Relaxed structures: Sc2InGa3N6

In Sc2InGa3N6, one Ga atom in 6 (site 3 of 3) was replaced by Al or Sn. All runs used one cell of 24 atoms, in which the atoms and the lattice relaxed.

Al substituting for Ga (site 3 of 3) in Sc2InGa3N6 (Pm), 1 in 6, relaxed in PBEsol (VASP):
24
Lattice="0.0032 -5.3533 -3.1032 -0.0032 5.3533 -3.1032 7.5621 0.003 -3.1032" pbc="T T T"
Sc 5.13 0.888 -7.759
N 6.317 -0.964 -7.726
N 6.31 -3.5 -6.206
Al 5.066 -1.784 -6.206
N 3.849 -0.078 -6.206
Ga 7.555 -0.022 -6.206
In 2.538 1.783 -6.206
N 6.339 1.829 -6.206
Ga 5.061 3.574 -6.206
Ga 7.553 5.335 -6.206
Ga 7.509 -2.664 -4.659
N 3.909 -2.593 -4.684
N 6.317 -0.964 -4.687
Sc 2.503 -0.907 -4.654
N 1.099 0.895 -4.662
Sc 5.13 0.888 -4.653
Ga 7.506 2.69 -4.65
Sc 2.5 4.447 -4.655
N 3.906 2.761 -4.625
N 1.182 -1.763 -3.103
N 3.815 -0.041 -3.103
In 2.507 1.791 -3.103
N 1.159 3.605 -3.103
N 1.099 0.895 -1.545

Sn substituting for Ga (site 3 of 3) in Sc2InGa3N6 (Pm), 1 in 6, relaxed in PBEsol (VASP):
24
Lattice="0.0146 -5.4328 -3.1417 -0.0146 5.4328 -3.1417 7.6822 -0.0129 -3.1417" pbc="T T T"
N 6.455 -0.978 -7.905
Sc 5.194 0.886 -7.852
Ga 7.654 2.71 -7.824
N 6.474 -3.63 -6.283
Sn 5.181 -1.818 -6.283
N 3.867 -0.032 -6.283
N 6.453 1.809 -6.283
N 3.925 -2.678 -4.681
N 6.455 -0.978 -4.662
Sc 2.515 -0.908 -4.701
N 1.128 0.905 -4.715
Sc 5.194 0.886 -4.715
Ga 7.654 2.71 -4.743
N 3.911 2.755 -4.744
In 2.53 -3.615 -3.142
N 1.169 -1.761 -3.142
Ga 5.142 -1.809 -3.142
N 3.881 -0.056 -3.142
Ga 0.029 0.026 -3.142
In 2.541 1.796 -3.142
N 1.185 3.643 -3.142
Ga -0.011 5.413 -3.142
Sc 2.515 -0.908 -1.583
N 1.128 0.905 -1.568
